Relaxed structures: InGa2P3

One point defect at a time was put into InGa2P3: P-on-Ga antisite; In vacancy; H interstitial. The perfect cell has 30 atoms. Its lattice was held, and the atoms relaxed.

A neutral P-on-Ga antisite in InGa2P3 (I-4m2), 30-atom cell, relaxed in PBEsol (VASP):
30
Lattice="-3.9407 -7.8815 0 7.8815 -3.9407 0 -1.9704 5.9111 8.4103" pbc="T T T"
In 3.934 -11.798 0.009
In 3.947 -7.906 0.009
P -0.003 -5.913 1.549
P 3.944 -1.969 1.549
P 3.941 -9.852 1.606
P 3.94 -5.913 1.551
P 0 -1.969 1.551
Ga -1.946 -5.893 2.889
Ga 1.953 -5.902 2.865
Ga -1.97 -1.97 2.862
Ga 1.988 -1.98 2.865
Ga 5.886 -1.988 2.889
P 1.938 -7.88 4.203
P -1.98 -3.925 4.207
P 1.97 -3.941 4.2
P -1.961 -0.016 4.207
P 2.003 -0.001 4.203
Ga -3.954 -3.96 5.543
Ga 3.943 -4.022 5.526
Ga -0.002 -3.86 5.526
Ga 0.013 0.02 5.543
P 3.941 0 5.587
P 0.01 -5.792 6.837
P 3.931 -2.089 6.837
P 0 1.97 6.85
P -3.952 -2.017 6.856
P 0.011 -1.924 6.856
In -1.97 -1.97 8.397
In -1.982 1.966 8.395
In 1.982 1.975 8.395

A neutral In vacancy in InGa2P3 (I-4m2), 30-atom cell, spin-polarized, relaxed in PBEsol (VASP):
{"group": "I-4", "cell": {"a": 8.812, "c": 16.821}, "sites": [["Ga", "4e", 0, 0, 0.3314], ["Ga", "8g", 0.0945, 0.2948, 0.1702], ["Ga", "8g", 0.0956, 0.2937, 0.8313], ["In", "8g", 0.1247, 0.3069, 0.498], ["P", "2c", 0, 0.5, 0.25], ["P", "4f", 0, 0.5, 0.5909], ["P", "8g", 0.0802, 0.8412, 0.0887], ["P", "8g", 0.0922, 0.7915, 0.4086], ["P", "8g", 0.1039, 0.7973, 0.7468]]}

A neutral H interstitial in InGa2P3 (I-4m2), 30-atom cell, spin-polarized, relaxed in PBEsol (VASP):
31
Lattice="-3.9407 -7.8815 0 7.8815 -3.9407 0 -1.9704 5.9111 8.4103" pbc="T T T"
In -0.046 -3.925 0.004
P 3.949 -9.793 1.526
P 3.899 -5.833 1.482
P 0.052 -1.907 1.496
P 3.936 -1.928 1.539
P -0.013 -5.886 1.557
Ga -1.967 -1.555 2.604
Ga -1.981 -6 2.846
Ga 5.917 -1.858 2.83
Ga 1.967 -5.848 2.851
Ga 1.976 -1.958 2.867
H -1.968 -3.063 3.568
P 1.967 -7.799 4.171
P 1.968 -3.911 4.184
P 1.968 -0.026 4.203
P -1.959 0.151 4.171
P -1.974 -4.305 4.455
Ga 3.948 -3.894 5.481
Ga -0.001 0.024 5.513
Ga 3.948 0.038 5.51
Ga 0.062 -3.961 5.59
Ga -4.017 -3.944 5.574
P -3.904 -1.919 6.786
P -0.009 -1.947 6.825
P 3.942 -1.937 6.807
P -0.06 1.975 6.852
P 3.97 1.964 6.877
In -5.849 -1.908 8.371
In -1.971 -1.932 8.39
In 1.982 -1.918 8.365
In 1.941 2.048 8.351
